Relaxed structures: KTcO4

Films of KTcO4 with (001) faces were cut to different thicknesses. Each has the bulk's composition, and bare surfaces. The in-plane lattice was held at the bulk's, and all atoms relaxed.

The (001) surface of KTcO4 (I41/a), 6.3 Å film, relaxed in r2SCAN (VASP):
12
Lattice="5.6478 0 0 0 5.6478 0 0 0 18.0999" pbc="T T F"
O 4.468 2.093 6.548
O 1.18 3.555 6.548
K 2.824 0 7.484
Tc 0 2.824 7.535
O 0.747 1.596 8.483
O 4.9 4.052 8.483
O 3.571 1.596 9.617
O 2.077 4.052 9.617
K 0 0 10.616
Tc 2.824 2.824 10.565
O 1.644 2.093 11.552
O 4.004 3.555 11.552

The (001) surface of KTcO4 (I41/a), 6.3 Å film, relaxed in PBEsol (Quantum ESPRESSO):
12
Lattice="5.6487 0 0 0 5.6487 0 0 0 18.0999" pbc="T T F"
O 4.47 2.078 6.53
O 1.178 3.571 6.53
K 2.824 0 7.51
Tc 0 2.824 7.521
O 0.761 1.597 8.474
O 4.888 4.052 8.474
O 3.585 1.597 9.626
O 2.064 4.052 9.626
K 0 0 10.59
Tc 2.824 2.824 10.579
O 1.646 2.078 11.57
O 4.003 3.571 11.57

The (001) surface of KTcO4 (I41/a), 9.4 Å film, relaxed in r2SCAN (VASP):
18
Lattice="5.6478 0 0 0 5.6478 0 0 0 21.2484" pbc="T T F"
O 4.462 2.096 6.539
O 1.186 3.552 6.539
K 2.824 0 7.492
Tc 0 2.824 7.522
O 0.738 1.597 8.475
O 4.91 4.051 8.475
O 3.515 1.597 9.65
O 2.133 4.051 9.65
K 0 0 10.624
Tc 2.824 2.824 10.624
O 1.597 2.133 11.598
O 4.051 3.515 11.598
O 4.051 0.738 12.773
O 1.597 4.91 12.773
Tc 2.824 0 13.727
K 0 2.824 13.756
O 2.096 1.186 14.709
O 3.552 4.462 14.709

The (001) surface of KTcO4 (I41/a), 9.4 Å film, relaxed in PBEsol (Quantum ESPRESSO):
18
Lattice="5.6487 0 0 0 5.6487 0 0 0 21.2484" pbc="T T F"
O 4.461 2.085 6.512
O 1.188 3.563 6.512
K 2.824 0 7.504
Tc 0 2.824 7.5
O 0.746 1.595 8.46
O 4.903 4.054 8.46
O 3.519 1.591 9.647
O 2.129 4.058 9.647
K 0 0 10.624
Tc 2.824 2.824 10.624
O 1.591 2.129 11.601
O 4.058 3.519 11.601
O 4.054 0.746 12.789
O 1.595 4.903 12.789
Tc 2.824 0 13.749
K 0 2.824 13.744
O 2.085 1.188 14.736
O 3.563 4.461 14.736

The (001) surface of KTcO4 (I41/a), 12.6 Å film, relaxed in r2SCAN (VASP):
24
Lattice="5.6478 0 0 0 5.6478 0 0 0 24.3969" pbc="T T F"
O 4.462 2.096 6.524
O 1.185 3.552 6.524
K 2.824 0 7.472
Tc 0 2.824 7.508
O 0.739 1.598 8.463
O 4.909 4.05 8.463
O 3.513 1.59 9.63
O 2.135 4.058 9.63
K 0 0 10.624
Tc 2.824 2.824 10.598
O 1.597 2.144 11.577
O 4.051 3.504 11.577
O 4.051 0.68 12.82
O 1.597 4.968 12.82
Tc 2.824 0 13.799
K 0 2.824 13.772
O 2.135 1.234 14.767
O 3.513 4.414 14.767
O 4.909 1.226 15.934
O 0.739 4.422 15.934
Tc 0 0 16.889
K 2.824 2.824 16.925
O 1.185 0.728 17.872
O 4.462 4.919 17.872

The (001) surface of KTcO4 (I41/a), 12.6 Å film, relaxed in PBEsol (Quantum ESPRESSO):
24
Lattice="5.6487 0 0 0 5.6487 0 0 0 24.3969" pbc="T T F"
O 4.462 2.085 6.502
O 1.187 3.564 6.502
K 2.824 0 7.488
Tc 0 2.824 7.49
O 0.746 1.596 8.451
O 4.903 4.053 8.451
O 3.514 1.583 9.634
O 2.134 4.065 9.634
K 0 0 10.616
Tc 2.824 2.824 10.607
O 1.59 2.142 11.59
O 4.059 3.506 11.59
O 4.059 0.682 12.807
O 1.59 4.967 12.807
Tc 2.824 0 13.79
K 0 2.824 13.781
O 2.134 1.241 14.763
O 3.514 4.408 14.763
O 4.903 1.228 15.946
O 0.746 4.421 15.946
Tc 0 0 16.907
K 2.824 2.824 16.909
O 1.187 0.74 17.895
O 4.462 4.909 17.895
